Relaxed structures: InGa3Al2N6

The amount of Mn in InGa3Al2N6 was varied, by putting it in place of one Al atom (site 1 of 2) in cells of 36 and 24 atoms. In each cell the atoms and the lattice relaxed.

Mn substituting for Al (site 1 of 2) in InGa3Al2N6 (Cm), 16.7% Mn, spin-polarized, relaxed in r2SCAN:
36
Lattice="-4.8453 -5.9569 0.0155 4.8453 -5.9569 0.0155 0 1.9723 7.3384" pbc="T T T"
N -1.608 -9.867 0.233
N -3.23 -3.925 0.232
N -0.007 -3.91 0.217
N -3.23 -6.849 0.689
N -0.078 -6.84 0.673
N 3.308 -6.84 0.673
Al -1.635 -6.793 1.717
Mn 1.615 -6.782 1.71
Al 0.02 -0.836 1.702
Al -3.23 -4.165 2.078
Al -0.021 -4.109 2.06
Al 3.251 -4.109 2.06
N -1.61 -5.07 2.545
N 1.615 -4.978 2.515
N -0.006 -11.027 2.561
N 1.615 -8.42 2.934
N -1.613 -8.32 2.911
N -0.002 -2.363 2.895
Ga 0.004 -8.216 4.03
Ga -1.619 -2.259 4.015
Ga 1.615 -2.254 4.023
Ga -1.613 -5.4 4.443
Ga 1.615 -5.398 4.425
Ga -0.002 0.557 4.428
N -3.23 -6.419 4.863
N 0.009 -6.419 4.854
N 3.221 -6.419 4.854
N 0 -9.64 5.434
N -1.615 -3.683 5.418
N 1.615 -3.686 5.419
Ga -3.23 -3.576 6.559
Ga -0.009 -3.562 6.557
Ga 3.24 -3.562 6.557
In 0.011 -6.726 6.966
In -1.626 -0.77 6.95
In 1.615 -0.77 6.956

Mn substituting for Al (site 1 of 2) in InGa3Al2N6 (Cm), 16.7% Mn, spin-polarized, relaxed in PBE:
36
Lattice="-4.8907 -6.0134 0.0128 4.8907 -6.0134 0.0128 0 1.9946 7.4064" pbc="T T T"
N -1.623 -9.958 0.232
N -3.26 -3.961 0.233
N -0.008 -3.944 0.219
N -3.26 -6.913 0.696
N -0.068 -6.903 0.689
N 3.329 -6.903 0.689
Al -1.649 -6.857 1.73
Mn 1.63 -6.846 1.722
Al 0.019 -0.843 1.717
Al -3.26 -4.203 2.093
Al -0.019 -4.151 2.076
Al 3.279 -4.151 2.076
N 1.63 -5.033 2.526
N -0.005 -11.13 2.574
N -1.625 -5.117 2.561
N 1.63 -8.49 2.94
N -1.629 -8.4 2.927
N -0.001 -2.387 2.914
Ga -1.634 -2.276 4.046
Ga 0.004 -8.289 4.059
Ga 1.63 -2.274 4.056
Ga 1.63 -5.451 4.46
Ga -1.628 -5.45 4.481
Ga -0.002 0.563 4.468
N -3.26 -6.48 4.908
N 0.008 -6.479 4.901
N 3.252 -6.479 4.901
N 0.001 -9.73 5.477
N -1.631 -3.716 5.465
N 1.63 -3.721 5.465
Ga -3.26 -3.605 6.617
Ga -0.008 -3.592 6.616
Ga 3.268 -3.592 6.616
In 0.012 -6.784 7.033
In -1.642 -0.77 7.02
In 1.63 -0.772 7.024

Mn substituting for Al (site 1 of 2) in InGa3Al2N6 (Cm), 25% Mn, spin-polarized, relaxed in r2SCAN:
24
Lattice="-1.6166 -5.9684 0.0268 6.4811 -0.0039 -0.0022 3.2368 1.9612 7.3204" pbc="T T T"
N -0.007 -3.921 0.222
N 3.254 -3.914 0.223
N 1.553 -0.886 0.66
N 4.932 -0.878 0.661
Mn 3.234 -0.839 1.693
Al 6.483 -0.841 1.712
Al 3.262 -4.16 2.065
Al -0.018 -4.123 2.065
N 1.613 -5.015 2.512
N 4.871 -5.079 2.551
N 3.247 -2.474 2.931
N 6.474 -2.379 2.894
Ga 1.621 -2.278 4.006
Ga 4.86 -2.278 4.023
Ga 3.238 0.542 4.4
Ga 6.48 0.549 4.421
N 4.855 -0.472 4.833
N 8.103 -0.478 4.821
N 1.616 -3.707 5.4
N 4.866 -3.707 5.433
Ga 3.23 -3.589 6.547
Ga 6.493 -3.585 6.55
In 4.858 -0.795 6.947
In 8.105 -0.776 6.934

Mn substituting for Al (site 1 of 2) in InGa3Al2N6 (Cm), 25% Mn, spin-polarized, relaxed in PBE:
24
Lattice="-1.629 -6.025 0.0228 6.538 -0.0059 -0.0016 3.2654 1.984 7.3902" pbc="T T T"
N -0.005 -3.956 0.224
N 3.282 -3.953 0.223
N 1.577 -0.891 0.678
N 4.966 -0.89 0.678
Mn 3.263 -0.849 1.711
Al 6.54 -0.85 1.728
Al -0.015 -4.164 2.081
Al 3.29 -4.201 2.079
N 1.629 -5.067 2.525
N 4.915 -5.128 2.567
N 3.277 -2.489 2.939
N 6.532 -2.403 2.913
Ga 1.637 -2.295 4.037
Ga 4.904 -2.296 4.055
Ga 3.267 0.547 4.44
Ga 6.537 0.554 4.462
N 4.898 -0.477 4.883
N 8.174 -0.483 4.872
N 1.633 -3.74 5.447
N 4.909 -3.741 5.479
Ga 3.262 -3.617 6.608
Ga 6.55 -3.617 6.61
In 4.903 -0.794 7.019
In 8.176 -0.781 7.004
